Relaxed structures: Ba2LaTaO6

Biaxial strain was applied to Ba2LaTaO6 in the (001) plane. Positive strain is tensile. The atoms and the rest of the lattice relaxed, so that the only stress is the imposed one.

Ba2LaTaO6 (C2/m), relaxed in vdW-DF2 (SIESTA):
{"group": "C2/m", "cell": {"a": 10.795, "b": 6.248, "c": 6.306, "beta": 125.16}, "sites": [["Ba", "4i", 0.2483, 0, 0.7422], ["La", "2a", 0, 0, 0], ["O", "4i", 0.2264, 0.5, 0.7948], ["O", "8j", 0.0374, 0.2696, 0.3119], ["Ta", "2d", 0, 0.5, 0.5]]}

Ba2LaTaO6 (C2/m), -1% biaxial strain in the (001) plane, relaxed in r2SCAN (our DFT code):
{"group": "C2/m", "cell": {"a": 10.428, "b": 6.033, "c": 6.187, "beta": 124.56}, "sites": [["Ba", "4i", 0.2458, 0, 0.7383], ["La", "2a", 0, 0, 0], ["O", "4i", 0.2256, 0.5, 0.7972], ["O", "8j", 0.0414, 0.2671, 0.3174], ["Ta", "2d", 0, 0.5, 0.5]]}

Ba2LaTaO6 (C2/m), -1% biaxial strain in the (001) plane, relaxed in PBEsol (our DFT code):
{"group": "C2/m", "cell": {"a": 10.337, "b": 5.985, "c": 6.151, "beta": 124.45}, "sites": [["Ba", "4i", 0.2454, 0, 0.7365], ["La", "2a", 0, 0, 0], ["O", "4i", 0.2259, 0.5, 0.803], ["O", "8j", 0.0451, 0.2657, 0.3206], ["Ta", "2d", 0, 0.5, 0.5]]}

Ba2LaTaO6 (C2/m), -1% biaxial strain in the (001) plane, relaxed in LDA (VASP):
{"group": "C2/m", "cell": {"a": 10.254, "b": 5.93, "c": 6.118, "beta": 124.44}, "sites": [["Ba", "4i", 0.2455, 0, 0.7369], ["La", "2a", 0, 0, 0], ["O", "4i", 0.226, 0.5, 0.8057], ["O", "8j", 0.0469, 0.2648, 0.3225], ["Ta", "2d", 0, 0.5, 0.5]]}

Ba2LaTaO6 (C2/m), -1% biaxial strain in the (001) plane, relaxed in r2SCAN+D3(BJ) (our DFT code):
{"group": "C2/m", "cell": {"a": 10.397, "b": 6.013, "c": 6.174, "beta": 124.58}, "sites": [["Ba", "4i", 0.2459, 0, 0.7387], ["La", "2a", 0, 0, 0], ["O", "4i", 0.2257, 0.5, 0.7984], ["O", "8j", 0.042, 0.2668, 0.3179], ["Ta", "2d", 0, 0.5, 0.5]]}

Ba2LaTaO6 (C2/m), -1% biaxial strain in the (001) plane, relaxed in vdW-DF2 (SIESTA):
{"group": "C2/m", "cell": {"a": 10.687, "b": 6.186, "c": 6.32, "beta": 124.6}, "sites": [["Ba", "4i", 0.2465, 0, 0.7397], ["La", "2a", 0, 0, 0], ["O", "4i", 0.2259, 0.5, 0.7948], ["O", "8j", 0.0393, 0.268, 0.3145], ["Ta", "2d", 0, 0.5, 0.5]]}

Ba2LaTaO6 (C2/m), -2% biaxial strain in the (001) plane, relaxed in r2SCAN (our DFT code):
{"group": "C2/m", "cell": {"a": 10.322, "b": 5.973, "c": 6.207, "beta": 123.96}, "sites": [["Ba", "4i", 0.2439, 0, 0.7358], ["La", "2a", 0, 0, 0], ["O", "4i", 0.2249, 0.5, 0.7965], ["O", "8j", 0.0434, 0.2653, 0.3199], ["Ta", "2d", 0, 0.5, 0.5]]}

Ba2LaTaO6 (C2/m), -2% biaxial strain in the (001) plane, relaxed in PBEsol (our DFT code):
{"group": "C2/m", "cell": {"a": 10.232, "b": 5.925, "c": 6.171, "beta": 123.84}, "sites": [["Ba", "4i", 0.2434, 0, 0.7342], ["La", "2a", 0, 0, 0], ["O", "4i", 0.2251, 0.5, 0.802], ["O", "8j", 0.0469, 0.2638, 0.3229], ["Ta", "2d", 0, 0.5, 0.5]]}

Ba2LaTaO6 (C2/m), -2% biaxial strain in the (001) plane, relaxed in LDA (VASP):
{"group": "C2/m", "cell": {"a": 10.15, "b": 5.87, "c": 6.138, "beta": 123.82}, "sites": [["Ba", "4i", 0.2436, 0, 0.735], ["La", "2a", 0, 0, 0], ["O", "4i", 0.2252, 0.5, 0.8047], ["O", "8j", 0.0487, 0.2629, 0.3247], ["Ta", "2d", 0, 0.5, 0.5]]}

Ba2LaTaO6 (C2/m), -2% biaxial strain in the (001) plane, relaxed in r2SCAN+D3(BJ) (our DFT code):
{"group": "C2/m", "cell": {"a": 10.292, "b": 5.953, "c": 6.194, "beta": 123.98}, "sites": [["Ba", "4i", 0.2441, 0, 0.7364], ["La", "2a", 0, 0, 0], ["O", "4i", 0.225, 0.5, 0.7978], ["O", "8j", 0.044, 0.265, 0.3205], ["Ta", "2d", 0, 0.5, 0.5]]}

Ba2LaTaO6 (C2/m), -2% biaxial strain in the (001) plane, relaxed in vdW-DF2 (SIESTA):
{"group": "C2/m", "cell": {"a": 10.579, "b": 6.123, "c": 6.337, "beta": 124.04}, "sites": [["Ba", "4i", 0.2449, 0, 0.7375], ["La", "2a", 0, 0, 0], ["O", "4i", 0.2253, 0.5, 0.7947], ["O", "8j", 0.0411, 0.2664, 0.3169], ["Ta", "2d", 0, 0.5, 0.5]]}

Ba2LaTaO6 (C2/m), -3% biaxial strain in the (001) plane, relaxed in r2SCAN (our DFT code):
{"group": "C2/m", "cell": {"a": 10.217, "b": 5.912, "c": 6.228, "beta": 123.35}, "sites": [["Ba", "4i", 0.2421, 0, 0.7336], ["La", "2a", 0, 0, 0], ["O", "4i", 0.2242, 0.5, 0.7957], ["O", "8j", 0.0451, 0.2635, 0.3222], ["Ta", "2d", 0, 0.5, 0.5]]}

Ba2LaTaO6 (C2/m), -3% biaxial strain in the (001) plane, relaxed in PBEsol (our DFT code):
{"group": "C2/m", "cell": {"a": 10.128, "b": 5.864, "c": 6.193, "beta": 123.22}, "sites": [["Ba", "4i", 0.2416, 0, 0.7322], ["La", "2a", 0, 0, 0], ["O", "4i", 0.2244, 0.5, 0.801], ["O", "8j", 0.0486, 0.262, 0.325], ["Ta", "2d", 0, 0.5, 0.5]]}

Ba2LaTaO6 (C2/m), -3% biaxial strain in the (001) plane, relaxed in LDA (VASP):
{"group": "C2/m", "cell": {"a": 10.047, "b": 5.81, "c": 6.16, "beta": 123.2}, "sites": [["Ba", "4i", 0.2419, 0, 0.7333], ["La", "2a", 0, 0, 0], ["O", "4i", 0.2243, 0.5, 0.8037], ["O", "8j", 0.0504, 0.2609, 0.3267], ["Ta", "2d", 0, 0.5, 0.5]]}

Ba2LaTaO6 (C2/m), -3% biaxial strain in the (001) plane, relaxed in r2SCAN+D3(BJ) (our DFT code):
{"group": "C2/m", "cell": {"a": 10.187, "b": 5.892, "c": 6.214, "beta": 123.37}, "sites": [["Ba", "4i", 0.2423, 0, 0.7344], ["La", "2a", 0, 0, 0], ["O", "4i", 0.2243, 0.5, 0.7971], ["O", "8j", 0.0458, 0.2632, 0.3228], ["Ta", "2d", 0, 0.5, 0.5]]}

Ba2LaTaO6 (C2/m), -3% biaxial strain in the (001) plane, relaxed in vdW-DF2 (SIESTA):
{"group": "C2/m", "cell": {"a": 10.471, "b": 6.061, "c": 6.356, "beta": 123.47}, "sites": [["Ba", "4i", 0.2432, 0, 0.7354], ["La", "2a", 0, 0, 0], ["O", "4i", 0.2247, 0.5, 0.7944], ["O", "8j", 0.0429, 0.2647, 0.3191], ["Ta", "2d", 0, 0.5, 0.5]]}

Ba2LaTaO6 (C2/m), -3% biaxial strain in the (001) plane, other dimensions held, relaxed in r2SCAN (our DFT code):
{"group": "C2/m", "cell": {"a": 10.217, "b": 5.912, "c": 6.108, "beta": 124.33}, "sites": [["Ba", "4i", 0.2459, 0, 0.7397], ["La", "2a", 0, 0, 0], ["O", "4i", 0.2258, 0.5, 0.803], ["O", "8j", 0.0453, 0.2651, 0.3209], ["Ta", "2d", 0, 0.5, 0.5]]}

Ba2LaTaO6 (C2/m), -3% biaxial strain in the (001) plane, other dimensions held, relaxed in PBEsol (our DFT code):
{"group": "C2/m", "cell": {"a": 10.128, "b": 5.864, "c": 6.072, "beta": 124.24}, "sites": [["Ba", "4i", 0.2457, 0, 0.7383], ["La", "2a", 0, 0, 0], ["O", "4i", 0.226, 0.5, 0.8083], ["O", "8j", 0.0488, 0.2636, 0.3239], ["Ta", "2d", 0, 0.5, 0.5]]}

Ba2LaTaO6 (C2/m), -3% biaxial strain in the (001) plane, other dimensions held, relaxed in LDA (VASP):
{"group": "C2/m", "cell": {"a": 10.047, "b": 5.81, "c": 6.039, "beta": 124.24}, "sites": [["Ba", "4i", 0.2459, 0, 0.7389], ["La", "2a", 0, 0, 0], ["O", "4i", 0.2262, 0.5, 0.8108], ["O", "8j", 0.0505, 0.2627, 0.3257], ["Ta", "2d", 0, 0.5, 0.5]]}

Ba2LaTaO6 (C2/m), -3% biaxial strain in the (001) plane, other dimensions held, relaxed in r2SCAN+D3(BJ) (our DFT code):
{"group": "C2/m", "cell": {"a": 10.187, "b": 5.892, "c": 6.095, "beta": 124.36}, "sites": [["Ba", "4i", 0.2461, 0, 0.74], ["La", "2a", 0, 0, 0], ["O", "4i", 0.2258, 0.5, 0.8041], ["O", "8j", 0.0459, 0.2648, 0.3215], ["Ta", "2d", 0, 0.5, 0.5]]}

Ba2LaTaO6 (C2/m), -3% biaxial strain in the (001) plane, other dimensions held, relaxed in vdW-DF2 (SIESTA):
{"group": "C2/m", "cell": {"a": 10.471, "b": 6.061, "c": 6.243, "beta": 124.34}, "sites": [["Ba", "4i", 0.2462, 0, 0.7401], ["La", "2a", 0, 0, 0], ["O", "4i", 0.2261, 0.5, 0.7996], ["O", "8j", 0.0426, 0.266, 0.3175], ["Ta", "2d", 0, 0.5, 0.5]]}
